Rb2Bi2Mn2O7 (P-3m1)

The starting structure is that of K2Sb2Al2O7 (P-3m1), with Al replaced by Mn, Sb replaced by Bi, and K replaced by Rb.

Method
VASP relaxed the atoms and the lattice in PBE+U, with PBE PAW potentials (O, Mn_pv, Rb_sv, Bi), a 520 eV cutoff, Gaussian smearing of 0.05 eV, U = 3.9 eV on Mn d and 4×4×3 k-points along the computed cell's own vectors. r2SCAN was run once at that geometry, with no U, from the same starting spins. The spins are collinear and spin–orbit coupling is left out, so no moment has an orbital part. An atom's moment is the part within a sphere round it, so the atoms' moments needn't add up to the cell's. In a test, such moments on V to Ni lay typically 0.2 to 0.4 μB from measured ordered moments. In a test, a search of spin orders like the one below ended with antiparallel spins for three in four known antiferromagnets, and with parallel ones for seven in eight ferromagnets.

Computing times, on virtual CPUs of a shared server
Method | k-points | Work | Runs | Total CPU time
PBE+U (VASP) | 4×4×3 | 1 cell of 13 atoms, relaxed | 8 | 4.1 h
r2SCAN (VASP) | 4×4×3 | 1 cell of 13 atoms, fixed geometry | 1 | 14 min
A total includes any relaxation, mostly from another method's geometry, and further runs for band edges, spin states, other properties or references, whose cells and meshes can differ.

A machine-learned potential finds that the relaxed structure, once disturbed, distorts and gains about 29 meV per atom or more. In a metal, r2SCAN tends to overstate moments. The PBE+U formation energy is against the pure elements, each relaxed by the same method but with no U on Mn. It includes the fitted corrections of Wang et al. (2021) that the Materials Project uses: −0.687 eV for each O and −1.668 eV for each Mn. In a test on known compounds, such values lay typically 0.05 eV per atom from measured enthalpies, and over 0.18 in one case of ten. It doesn't show whether the crystal is stable against other compounds.

Structure
The crystal is trigonal, P-3m1 (No. 164), with a = 6.159 Å, c = 8.606 Å. These and the sites are of the conventional cell, and the computed one has 13 atoms.

Element | Site | Position | Spin moment in PBE+U (μB) | Spin moment in r2SCAN (μB)
O | 6i | 0.3437, 0.1718, 0.2895 | −0.04 | 0.01
O | 1a | 0, 0, 0 | −0.18 | −0.06
Mn | 2c | 0, 0, 0.2160 | 3.99 | 3.73
Rb | 2d | 1/3, 2/3, 0.4085 | 0.00 | 0.00
Bi | 2d | 2/3, 1/3, 0.1522 | 0.06 | 0.07

Results
Property | Method and value
Net spin moment of the 13-atom cell | PBE+U gives 8.00 μB, r2SCAN gives 8.00 μB
Formation energy | PBE+U gives −1.712 eV/atom
Volume | PBE+U gives 21.75 Å³ per atom

In PBE+U the state given has parallel spins, and no gap or one of under 0.1 eV. Its spins started with sizes of 5 μB on Mn. The crystal was first relaxed from a start with parallel spins, and two other patterns of signs were then tried at that geometry. The first state is the one given. The nearest other had antiparallel spins that cancel, and lay 44 meV per atom of Mn above it. An order that wasn't tried may lie lower. The relaxation kept the symmetry of the atoms and their starting spins. Any distortions of under 0.02 Å were then averaged out.